Relaxed structures: Ge4Si3C

In Ge4Si3C, a fraction x of the Ge atoms was replaced by Sn. Every composition used one cell of 16 atoms with 8 of these sites, and the atoms and the lattice relaxed.

Ge4Si3C (Cm), relaxed in r2SCAN (VASP):
{"group": "Cm", "cell": {"a": 6.534, "b": 3.772, "c": 12.509, "beta": 100.03}, "sites": [["C", "2a", 0.4407, 0.5, 0.8224], ["Ge", "2a", 0.1823, 0.5, 0.0475], ["Ge", "2a", 0.1915, 0, 0.5743], ["Ge", "2a", 0.2579, 0, 0.7733], ["Ge", "2a", 0.4371, 0, 0.311], ["Si", "2a", 0.0017, 0.5, 0.5051], ["Si", "2a", 0.247, 0.5, 0.2408], ["Si", "2a", 0.4918, 0.5, 0.9757]]}

Ge4Si3C (Cm), relaxed in PBEsol (GPAW):
{"group": "Cm", "cell": {"a": 6.539, "b": 3.772, "c": 12.554, "beta": 99.97}, "sites": [["C", "2a", 0.4403, 0.5, 0.8213], ["Ge", "2a", 0.1822, 0.5, 0.0473], ["Ge", "2a", 0.1921, 0, 0.5756], ["Ge", "2a", 0.2582, 0, 0.7743], ["Ge", "2a", 0.4374, 0, 0.3116], ["Si", "2a", 0.0019, 0.5, 0.5054], ["Si", "2a", 0.2469, 0.5, 0.2403], ["Si", "2a", 0.4911, 0.5, 0.9742]]}

SnGe3Si3C (Pm), relaxed in r2SCAN (VASP):
{"group": "Pm", "cell": {"a": 6.665, "b": 3.837, "c": 12.777, "beta": 99.88}, "sites": [["C", "1a", 0.9597, 0, 0.8278], ["C", "1b", 0.4261, 0.5, 0.8252], ["Ge", "1a", 0.1964, 0, 0.5798], ["Ge", "1a", 0.2562, 0, 0.7776], ["Ge", "1a", 0.4353, 0, 0.3081], ["Ge", "1a", 0.6793, 0, 0.041], ["Ge", "1b", 0.185, 0.5, 0.0485], ["Ge", "1b", 0.6856, 0.5, 0.5671], ["Si", "1a", 0.4977, 0, 0.5012], ["Si", "1a", 0.7292, 0, 0.2307], ["Si", "1a", 0.9982, 0, 0.9785], ["Si", "1b", 0.0071, 0.5, 0.5152], ["Si", "1b", 0.2584, 0.5, 0.2369], ["Si", "1b", 0.487, 0.5, 0.9746], ["Sn", "1b", 0.7605, 0.5, 0.7755], ["Sn", "1b", 0.9381, 0.5, 0.3123]]}

SnGe3Si3C (Pm), relaxed in PBEsol (GPAW):
{"group": "Pm", "cell": {"a": 6.659, "b": 3.833, "c": 12.801, "beta": 99.86}, "sites": [["C", "1a", 0.9592, 0, 0.8267], ["C", "1b", 0.4253, 0.5, 0.8239], ["Ge", "1a", 0.1971, 0, 0.581], ["Ge", "1a", 0.2574, 0, 0.7784], ["Ge", "1a", 0.4358, 0, 0.309], ["Ge", "1a", 0.6791, 0, 0.0403], ["Ge", "1b", 0.1847, 0.5, 0.0483], ["Ge", "1b", 0.6862, 0.5, 0.5686], ["Si", "1a", 0.4977, 0, 0.5017], ["Si", "1a", 0.7295, 0, 0.2301], ["Si", "1a", 0.9977, 0, 0.9772], ["Si", "1b", 0.0074, 0.5, 0.5152], ["Si", "1b", 0.2578, 0.5, 0.2366], ["Si", "1b", 0.4863, 0.5, 0.9733], ["Sn", "1b", 0.7604, 0.5, 0.7764], ["Sn", "1b", 0.9384, 0.5, 0.3132]]}

Sn2Ge2Si3C (Pm), relaxed in PBEsol (GPAW):
{"group": "Pm", "cell": {"a": 6.821, "b": 3.907, "c": 13.096, "beta": 99.83}, "sites": [["C", "1a", 0.9627, 0, 0.8274], ["C", "1b", 0.4174, 0.5, 0.8242], ["Ge", "1a", 0.2504, 0, 0.7822], ["Ge", "1b", 0.1784, 0.5, 0.0462], ["Ge", "1b", 0.6998, 0.5, 0.5692], ["Ge", "1b", 0.9394, 0.5, 0.3076], ["Si", "1a", 0.0038, 0, 0.9736], ["Si", "1a", 0.5142, 0, 0.5117], ["Si", "1a", 0.7593, 0, 0.2444], ["Si", "1b", 0.2327, 0.5, 0.2327], ["Si", "1b", 0.4722, 0.5, 0.9703], ["Si", "1b", 0.9934, 0.5, 0.4948], ["Sn", "1a", 0.1895, 0, 0.579], ["Sn", "1a", 0.4355, 0, 0.313], ["Sn", "1a", 0.6826, 0, 0.047], ["Sn", "1b", 0.7686, 0.5, 0.7768]]}

Sn7GeSi6C2 (Pm), relaxed in PBEsol (GPAW):
{"group": "Pm", "cell": {"a": 6.987, "b": 4.025, "c": 13.494, "beta": 99.89}, "sites": [["C", "1a", 0.9415, 0, 0.8249], ["C", "1b", 0.4422, 0.5, 0.8259], ["Ge", "1b", 0.6908, 0.5, 0.5733], ["Si", "1a", 0.5172, 0, 0.5099], ["Si", "1a", 0.745, 0, 0.2365], ["Si", "1a", 0.9891, 0, 0.9671], ["Si", "1b", 0.2469, 0.5, 0.2409], ["Si", "1b", 0.4899, 0.5, 0.9677], ["Si", "1b", 0.9864, 0.5, 0.5059], ["Sn", "1a", 0.1906, 0, 0.5717], ["Sn", "1a", 0.2604, 0, 0.7817], ["Sn", "1a", 0.4413, 0, 0.3145], ["Sn", "1a", 0.6822, 0, 0.0448], ["Sn", "1b", 0.1829, 0.5, 0.0467], ["Sn", "1b", 0.7594, 0.5, 0.7767], ["Sn", "1b", 0.9342, 0.5, 0.3119]]}

Sn4Si3C (Cm), relaxed in r2SCAN (VASP):
{"group": "Cm", "cell": {"a": 7.096, "b": 4.092, "c": 13.669, "beta": 99.94}, "sites": [["C", "2a", 0.4436, 0.5, 0.8309], ["Si", "2a", 0.0002, 0.5, 0.5012], ["Si", "2a", 0.2459, 0.5, 0.2376], ["Si", "2a", 0.4903, 0.5, 0.9708], ["Sn", "2a", 0.1823, 0.5, 0.0461], ["Sn", "2a", 0.1905, 0, 0.5715], ["Sn", "2a", 0.261, 0, 0.7834], ["Sn", "2a", 0.4363, 0, 0.3085]]}

Sn4Si3C (Cm), relaxed in PBEsol (GPAW):
{"group": "Cm", "cell": {"a": 7.055, "b": 4.07, "c": 13.632, "beta": 99.93}, "sites": [["C", "2a", 0.0569, 0, 0.1706], ["Si", "2a", 0.0097, 0, 0.0301], ["Si", "2a", 0.2545, 0, 0.7628], ["Si", "2a", 0.4998, 0, 0.4985], ["Sn", "2a", 0.0637, 0.5, 0.6908], ["Sn", "2a", 0.2387, 0.5, 0.216], ["Sn", "2a", 0.3092, 0.5, 0.4272], ["Sn", "2a", 0.3175, 0, 0.9541]]}
